Relaxed structures: InAl5N6

In InAl5N6, one Al atom in 15 (site 5 of 5) was replaced by Mg or Sn. All runs used one cell of 36 atoms, in which the atoms and the lattice relaxed.

Mg substituting for Al (site 5 of 5) in InAl5N6 (Cm), 1 in 15, spin-polarized, relaxed in r2SCAN (VASP):
36
Lattice="5.844 -4.7584 0.013 5.844 4.7584 0.013 -1.8692 0 7.3208" pbc="T T T"
N 6.834 -3.175 0.52
N 6.815 0 0.546
N 6.834 3.175 0.52
Al 6.769 -1.609 1.625
Al 0.936 0 1.626
Al 6.769 1.609 1.625
In 4.016 -3.179 2.022
In 4.018 0 2.031
In 4.016 3.179 2.022
N 5.217 -1.589 2.679
N -0.622 0 2.669
N 5.217 1.589 2.679
N 8.011 -1.703 3.005
N 8.011 1.703 3.005
N 2.175 0 3.074
Al 2.146 -1.58 4.133
Al 2.146 1.58 4.133
Mg 8.006 0 4.162
Al 5.36 -1.591 4.548
Al -0.454 0 4.548
Al 5.36 1.591 4.548
N 6.309 -3.164 5.042
N 6.309 3.164 5.042
N 6.158 0 5.102
N 3.62 -1.601 5.389
N 3.62 1.601 5.389
N 9.593 0 5.484
Al 3.567 -3.191 6.469
Al 3.574 0 6.452
Al 3.567 3.191 6.469
Al 0.808 -1.588 6.863
Al 6.626 0 6.881
Al 0.808 1.588 6.863
N 1.798 0 7.248
N 7.635 -1.578 7.257
N 7.635 1.578 7.257

Mg substituting for Al (site 5 of 5) in InAl5N6 (Cm), 1 in 15, spin-polarized, relaxed in PBE (VASP):
36
Lattice="5.8896 -4.7967 0.0122 5.8896 4.7967 0.0122 -1.8849 0 7.3786" pbc="T T T"
N 6.89 -3.2 0.523
N 6.87 0 0.549
N 6.89 3.2 0.523
Al 6.821 -1.622 1.638
Al 0.942 0 1.637
Al 6.821 1.622 1.638
In 4.044 -3.203 2.038
In 4.048 0 2.044
In 4.044 3.203 2.038
N 5.256 -1.601 2.698
N -0.628 0 2.691
N 5.256 1.601 2.698
N 8.07 -1.716 3.03
N 8.07 1.716 3.03
N 2.189 0 3.098
Al 2.163 -1.593 4.164
Mg 8.069 0 4.194
Al 2.163 1.593 4.164
Al 5.401 -1.604 4.58
Al -0.458 0 4.584
Al 5.401 1.604 4.58
N 6.357 -3.189 5.08
N 6.203 0 5.143
N 6.357 3.189 5.08
N 3.649 -1.614 5.432
N 3.649 1.614 5.432
N 9.668 0 5.528
Al 3.597 -3.217 6.521
Al 3.603 0 6.503
Al 3.597 3.217 6.521
Al 0.814 -1.601 6.917
Al 6.678 0 6.937
Al 0.814 1.601 6.917
N 7.695 -1.592 7.31
N 1.81 0 7.299
N 7.695 1.592 7.31

Sn substituting for Al (site 5 of 5) in InAl5N6 (Cm), 1 in 15, relaxed in r2SCAN (VASP):
36
Lattice="5.8984 -4.7865 -0.0054 5.8984 4.7865 -0.0054 -1.9097 0 7.343" pbc="T T T"
N 6.902 -3.191 0.503
N 6.879 0 0.531
N 6.902 3.191 0.503
Al 6.798 -1.618 1.608
Al 0.93 0 1.642
Al 6.798 1.618 1.608
In 4.092 -3.182 1.989
In 4.047 0 2.037
In 4.092 3.182 1.989
N 5.269 -1.585 2.667
N -0.635 0 2.67
N 5.269 1.585 2.667
N 8.105 -1.745 2.961
N 8.105 1.745 2.961
N 2.177 0 3.087
Al 2.144 -1.566 4.144
Al 2.144 1.566 4.144
Sn 8.046 0 4.15
Al 5.347 -1.627 4.528
Al -0.417 0 4.528
Al 5.347 1.627 4.528
N 6.352 -3.174 5.03
N 6.352 3.174 5.03
N 6.134 0 5.118
N 3.63 -1.614 5.393
N 3.63 1.614 5.393
N 9.731 0 5.496
Al 3.583 -3.184 6.5
Al 3.57 0 6.466
Al 3.583 3.184 6.5
Al 0.796 -1.599 6.878
Al 6.649 0 6.919
Al 0.796 1.599 6.878
N 7.689 -1.578 7.213
N 1.789 0 7.249
N 7.689 1.578 7.213

Sn substituting for Al (site 5 of 5) in InAl5N6 (Cm), 1 in 15, relaxed in PBE (VASP):
36
Lattice="5.9452 -4.8255 -0.0081 5.9452 4.8255 -0.0081 -1.9281 0 7.4008" pbc="T T T"
N 6.958 -3.217 0.504
N 6.935 0 0.531
N 6.958 3.217 0.504
Al 6.851 -1.631 1.615
Al 6.851 1.631 1.615
Al 0.936 0 1.653
In 4.122 -3.207 2.004
In 4.122 3.207 2.004
In 4.075 0 2.051
N 5.31 -1.598 2.684
N -0.642 0 2.689
N 5.31 1.598 2.684
N 8.166 -1.761 2.981
N 8.166 1.761 2.981
N 2.19 0 3.111
Al 2.159 -1.578 4.177
Sn 8.109 0 4.178
Al 2.159 1.578 4.177
Al 5.388 -1.64 4.56
Al -0.424 0 4.563
Al 5.388 1.64 4.56
N 6.4 -3.2 5.066
N 6.4 3.2 5.066
N 6.183 0 5.155
N 3.658 -1.626 5.434
N 3.658 1.626 5.434
N 9.804 0 5.536
Al 3.596 0 6.516
Al 3.609 -3.209 6.551
Al 3.609 3.209 6.551
Al 0.799 -1.612 6.932
Al 0.799 1.612 6.932
Al 6.7 0 6.971
N 7.747 -1.592 7.265
N 1.801 0 7.303
N 7.747 1.592 7.265
